Computed properties of Hg2MgZn3Se6 (Cc)

Hg2MgZn3Se6 was derived from HgZn2Se3 (Imm2; itself made from ZnSe by substitution) by replacing 25% of the Zn by Mg in an ordered pattern, then rearranging the Mg and Zn atoms into a pattern of space group Cc.

The geometry is from PBEsol (VASP, 450 eV cutoff) under symmetry constraints. Single-point runs followed with the hybrid HSE06@PBE (GPAW). Values from the machine-learned potential PET-MAD-S 1.6 follow a separate relaxation.

Computing times, on virtual CPUs of a shared server
Method | k-points | One run
PBEsol (VASP) | 3×3×3 | not given
r2SCAN (GPAW) | 3×3×3 | 23 min on 8 CPUs
HSE06@PBE (GPAW) | 2×2×2 | 7.8 min on 8 CPUs
PET-MAD-S 1.6 | n/a | under 1 s on 1 CPU
One run is the wall time to compute the 24-atom cell from scratch, at fixed geometry with those k-points, plus any analysis of its bands, orbitals and charges, which differs between methods.

Spin-orbit coupling is left out of the properties listed below, though the crystal holds Hg.

The crystal is monoclinic, Cc (No. 9), with a = 13.731 Å, b = 12.395 Å, c = 7.161 Å, β = 100.0°. Its sites are Mg 4a (0.0002, 0.0831, 0.242); Zn 4a (0.0009, 0.4225, 0.249), 4a (0.2459, 0.5812, 0.499), 4a (0.2553, 0.0822, 0.996); Se 4a (0.0648, 0.5750, 0.449), 4a (0.0743, 0.0777, 0.939), 4a (0.3101, 0.5724, 0.199), 4a (0.3190, 0.0729, 0.695), 4a (0.3055, 0.2512, 0.163), 4a (0.0570, 0.2572, 0.416); Hg 4a (0.2524, 0.2492, 0.503), 4a (0.0008, 0.7490, 0.250).

Band gap (eV): PBEsol gives 0.49, HSE06@PBE gives 1.47
Formation energy (eV/atom): PBEsol gives −0.588, PET-MAD-S 1.6 gives −0.755
Volume per atom (Å³): PBEsol gives 25.01, PET-MAD-S 1.6 gives 25.44
Bulk modulus (GPa): PET-MAD-S 1.6 gives 53

In PBEsol the gap is direct in this ordered cell; the valence edge is mainly Se p; the conduction edge is mainly Se s, Zn s and Hg s.

At 0 K, PET-MAD-S 1.6 finds no imaginary vibration in a supercell of 48 atoms.